Relaxed structures: PbCdSeTe

In PbCdSeTe, one Te atom in 7 was replaced by S or As. All runs used one cell of 28 atoms, in which the atoms and the lattice relaxed.

PbCdSeTe (R3m), relaxed in r2SCAN (VASP):
{"group": "R3m", "cell": {"a": 4.483, "c": 23.107}, "sites": [["Cd", "3a", 0, 0, 0.2955], ["Pb", "3a", 0, 0, 0.1351], ["Se", "3a", 0, 0, 0.4095], ["Te", "3a", 0, 0, 0.9098]]}

S substituting for Te in PbCdSeTe (R3m), 1 in 7, relaxed in r2SCAN (VASP):
{"group": "R3", "cell": {"a": 11.744, "c": 23.13}, "sites": [["Cd", "3a", 0, 0, 0.0733], ["Cd", "9b", 0.0404, 0.8242, 0.737], ["Cd", "9b", 0.1464, 0.4258, 0.0719], ["Pb", "3a", 0, 0, 0.9137], ["Pb", "9b", 0.0496, 0.8101, 0.5784], ["Pb", "9b", 0.1431, 0.4264, 0.9124], ["S", "3a", 0, 0, 0.6923], ["Se", "3a", 0, 0, 0.1871], ["Se", "9b", 0.0424, 0.8083, 0.8515], ["Se", "9b", 0.1428, 0.4266, 0.1856], ["Te", "9b", 0.0537, 0.8109, 0.353], ["Te", "9b", 0.1444, 0.424, 0.6881]]}

S substituting for Te in PbCdSeTe (R3m), 1 in 7, relaxed in PBEsol (VASP):
{"group": "R3", "cell": {"a": 11.612, "c": 22.815}, "sites": [["Cd", "3a", 0, 0, 0.0739], ["Cd", "9b", 0.0401, 0.8245, 0.7367], ["Cd", "9b", 0.1465, 0.4258, 0.072], ["Pb", "3a", 0, 0, 0.9149], ["Pb", "9b", 0.0495, 0.8104, 0.5795], ["Pb", "9b", 0.1435, 0.4255, 0.9137], ["S", "3a", 0, 0, 0.6897], ["Se", "3a", 0, 0, 0.1879], ["Se", "9b", 0.042, 0.8083, 0.8515], ["Se", "9b", 0.1425, 0.4262, 0.186], ["Te", "9b", 0.0538, 0.8111, 0.3515], ["Te", "9b", 0.1447, 0.4243, 0.6869]]}

As substituting for Te in PbCdSeTe (R3m), 1 in 7, relaxed in r2SCAN (VASP):
{"group": "R3", "cell": {"a": 11.704, "c": 23.289}, "sites": [["As", "3a", 0, 0, 0.3218], ["Cd", "3a", 0, 0, 0.9259], ["Cd", "9b", 0.0522, 0.24, 0.5935], ["Cd", "9b", 0.165, 0.7081, 0.9289], ["Pb", "3a", 0, 0, 0.0887], ["Pb", "9b", 0.0521, 0.2418, 0.7549], ["Pb", "9b", 0.147, 0.7145, 0.0867], ["Se", "3a", 0, 0, 0.8131], ["Se", "9b", 0.049, 0.2399, 0.4806], ["Se", "9b", 0.1426, 0.7113, 0.8158], ["Te", "9b", 0.0527, 0.2418, 0.9779], ["Te", "9b", 0.1426, 0.7189, 0.3119]]}

As substituting for Te in PbCdSeTe (R3m), 1 in 7, relaxed in PBEsol (VASP):
{"group": "R3", "cell": {"a": 11.582, "c": 22.875}, "sites": [["As", "3a", 0, 0, 0.6757], ["Cd", "3a", 0, 0, 0.0739], ["Cd", "9b", 0.0417, 0.832, 0.7373], ["Cd", "9b", 0.1454, 0.4272, 0.073], ["Pb", "3a", 0, 0, 0.9134], ["Pb", "9b", 0.0481, 0.8133, 0.5817], ["Pb", "9b", 0.144, 0.4249, 0.9138], ["Se", "3a", 0, 0, 0.1875], ["Se", "9b", 0.0447, 0.8098, 0.8511], ["Se", "9b", 0.1425, 0.4268, 0.1867], ["Te", "9b", 0.0517, 0.8087, 0.3527], ["Te", "9b", 0.1439, 0.425, 0.6868]]}
